Relaxed structures: CePdAs2

In CePdAs2, every Pd atom was replaced by Co, Ni or Au. Each began in the structure of CePdAs2, and the atoms and the lattice relaxed within its symmetry.

CeCoAs2 (P4/nmm), held on the lattice of CePdAs2, spin-polarized, relaxed in PBEsol:
{"group": "P4/nmm", "origin": 2, "cell": {"a": 3.975, "c": 9.781}, "sites": [["As", "2b", 0.25, 0.75, 0.5], ["As", "2c", 0.25, 0.25, 0.1301], ["Ce", "2c", 0.25, 0.25, 0.7467], ["Co", "2a", 0.25, 0.75, 0]]}
